Relaxed structures: Bi3SbTe6

In Bi3SbTe6, one Bi atom in 12 (site 2 of 3) was replaced by Ge or Hf. All runs used one cell of 40 atoms, in which the atoms and the lattice relaxed.

Bi3SbTe6 (R3m), relaxed in rVV10:
{"group": "R3m", "cell": {"a": 4.466, "c": 61.867}, "sites": [["Bi", "3a", 0, 0, 0.2994], ["Bi", "3a", 0, 0, 0.6999], ["Bi", "3a", 0, 0, 0.801], ["Sb", "3a", 0, 0, 0.1999], ["Te", "3a", 0, 0, 0.1059], ["Te", "3a", 0, 0, 0.3949], ["Te", "3a", 0, 0, 0.5012], ["Te", "3a", 0, 0, 0.6044], ["Te", "3a", 0, 0, 0.8937], ["Te", "3a", 0, 0, 0.9996]]}

Ge substituting for Bi (site 2 of 3) in Bi3SbTe6 (R3m), 1 in 12, relaxed in r2SCAN+rVV10:
{"group": "R3m", "cell": {"a": 8.665, "c": 62.41}, "sites": [["Bi", "3a", 0, 0, 0.3005], ["Bi", "3a", 0, 0, 0.6999], ["Bi", "9b", 0.0005, 0.5002, 0.3001], ["Bi", "9b", 0.1669, 0.3339, 0.0332], ["Bi", "9b", 0.1675, 0.3351, 0.5315], ["Ge", "3a", 0, 0, 0.2012], ["Sb", "3a", 0, 0, 0.805], ["Sb", "9b", 0.168, 0.3359, 0.1338], ["Te", "3a", 0, 0, 0.1072], ["Te", "3a", 0, 0, 0.3946], ["Te", "3a", 0, 0, 0.4985], ["Te", "3a", 0, 0, 0.6051], ["Te", "3a", 0, 0, 0.893], ["Te", "3a", 0, 0, 0.9999], ["Te", "9b", 0.0001, 0.5001, 0.3945], ["Te", "9b", 0.0172, 0.5086, 0.892], ["Te", "9b", 0.1669, 0.3337, 0.3334], ["Te", "9b", 0.167, 0.334, 0.939], ["Te", "9b", 0.1678, 0.3356, 0.4414], ["Te", "9b", 0.1694, 0.3387, 0.8327]]}

Ge substituting for Bi (site 2 of 3) in Bi3SbTe6 (R3m), 1 in 12, relaxed in rVV10:
{"group": "R3m", "cell": {"a": 8.865, "c": 61.983}, "sites": [["Bi", "3a", 0, 0, 0.2994], ["Bi", "3a", 0, 0, 0.7001], ["Bi", "9b", 0.0006, 0.5003, 0.2994], ["Bi", "9b", 0.0011, 0.5005, 0.801], ["Bi", "9b", 0.1671, 0.3342, 0.0339], ["Ge", "3a", 0, 0, 0.7983], ["Sb", "3a", 0, 0, 0.1961], ["Sb", "9b", 0.002, 0.501, 0.2003], ["Te", "3a", 0, 0, 0.1058], ["Te", "3a", 0, 0, 0.3961], ["Te", "3a", 0, 0, 0.5013], ["Te", "3a", 0, 0, 0.604], ["Te", "3a", 0, 0, 0.8942], ["Te", "3a", 0, 0, 0], ["Te", "9b", 0.0002, 0.5001, 0.9998], ["Te", "9b", 0.0007, 0.5004, 0.3955], ["Te", "9b", 0.0019, 0.501, 0.8934], ["Te", "9b", 0.0045, 0.5023, 0.5007], ["Te", "9b", 0.1669, 0.3338, 0.9374], ["Te", "9b", 0.1741, 0.3483, 0.44]]}

Hf substituting for Bi (site 2 of 3) in Bi3SbTe6 (R3m), 1 in 12, relaxed in r2SCAN+rVV10:
{"group": "R3m", "cell": {"a": 8.749, "c": 62.083}, "sites": [["Bi", "3a", 0, 0, 0.3], ["Bi", "3a", 0, 0, 0.6991], ["Bi", "9b", 0.1667, 0.3333, 0.1346], ["Bi", "9b", 0.1669, 0.3338, 0.6335], ["Bi", "9b", 0.1671, 0.3343, 0.0327], ["Hf", "3a", 0, 0, 0.8041], ["Sb", "3a", 0, 0, 0.2011], ["Sb", "9b", 0.1675, 0.3349, 0.5319], ["Te", "3a", 0, 0, 0.107], ["Te", "3a", 0, 0, 0.3938], ["Te", "3a", 0, 0, 0.5011], ["Te", "3a", 0, 0, 0.6056], ["Te", "3a", 0, 0, 0.8918], ["Te", "3a", 0, 0, 0.9995], ["Te", "9b", 0.0002, 0.5001, 0.9995], ["Te", "9b", 0.0004, 0.5002, 0.3935], ["Te", "9b", 0.0007, 0.5004, 0.6057], ["Te", "9b", 0.0058, 0.5029, 0.8918], ["Te", "9b", 0.0228, 0.5114, 0.4993], ["Te", "9b", 0.1801, 0.3601, 0.443]]}

Hf substituting for Bi (site 2 of 3) in Bi3SbTe6 (R3m), 1 in 12, relaxed in rVV10:
{"group": "R3m", "cell": {"a": 8.943, "c": 61.484}, "sites": [["Bi", "3a", 0, 0, 0.3002], ["Bi", "3a", 0, 0, 0.7008], ["Bi", "9b", 0.0006, 0.5003, 0.7006], ["Bi", "9b", 0.0016, 0.5008, 0.2999], ["Bi", "9b", 0.1667, 0.3334, 0.5328], ["Hf", "3a", 0, 0, 0.1964], ["Sb", "3a", 0, 0, 0.7983], ["Sb", "9b", 0.0009, 0.5004, 0.8004], ["Te", "3a", 0, 0, 0.0007], ["Te", "3a", 0, 0, 0.1065], ["Te", "3a", 0, 0, 0.396], ["Te", "3a", 0, 0, 0.499], ["Te", "3a", 0, 0, 0.6048], ["Te", "3a", 0, 0, 0.8944], ["Te", "9b", 0.0283, 0.5141, 0.8915], ["Te", "9b", 0.1667, 0.3334, 0.334], ["Te", "9b", 0.1668, 0.3336, 0.9385], ["Te", "9b", 0.167, 0.334, 0.7293], ["Te", "9b", 0.169, 0.3381, 0.4399], ["Te", "9b", 0.1783, 0.3565, 0.8342]]}
